Relaxed structures: Mn3Pd7

In Mn3Pd7, the spins of the Mn atoms were started parallel, alternating in sign from one plane of Mn to the next, or absent. The atoms, the lattice and the sizes of the moments relaxed in each state.

Mn3Pd7 (C2/m), spins ferromagnetic, relaxed in PBEsol (Quantum ESPRESSO):
{"group": "C2/m", "cell": {"a": 13.943, "b": 3.911, "c": 5.433, "beta": 103.53}, "sites": [["Mn", "2a", 0, 0, 0], ["Mn", "4i", 0.1947, 0, 0.6181], ["Pd", "2c", 0, 0, 0.5], ["Pd", "4i", 0.0969, 0.5, 0.8163], ["Pd", "4i", 0.1067, 0.5, 0.3221], ["Pd", "4i", 0.2034, 0, 0.119]]}

Mn3Pd7 (C2/m), spins alternating (010) planes, relaxed in PBEsol (Quantum ESPRESSO):
{"group": "C2/m", "cell": {"a": 13.878, "b": 3.877, "c": 5.438, "beta": 102.26}, "sites": [["Mn", "2a", 0, 0, 0], ["Mn", "4i", 0.1975, 0, 0.6067], ["Pd", "2c", 0, 0, 0.5], ["Pd", "4i", 0.098, 0.5, 0.8088], ["Pd", "4i", 0.1047, 0.5, 0.3123], ["Pd", "4i", 0.2024, 0, 0.1117]]}

Mn3Pd7 (C2/m), no spin, relaxed in PBEsol (Quantum ESPRESSO):
{"group": "C2/m", "cell": {"a": 13.767, "b": 3.684, "c": 5.419, "beta": 100.73}, "sites": [["Mn", "2a", 0, 0, 0], ["Mn", "4i", 0.2153, 0, 0.5749], ["Pd", "2c", 0, 0, 0.5], ["Pd", "4i", 0.0994, 0.5, 0.8006], ["Pd", "4i", 0.1003, 0.5, 0.2997], ["Pd", "4i", 0.1997, 0, 0.1051]]}
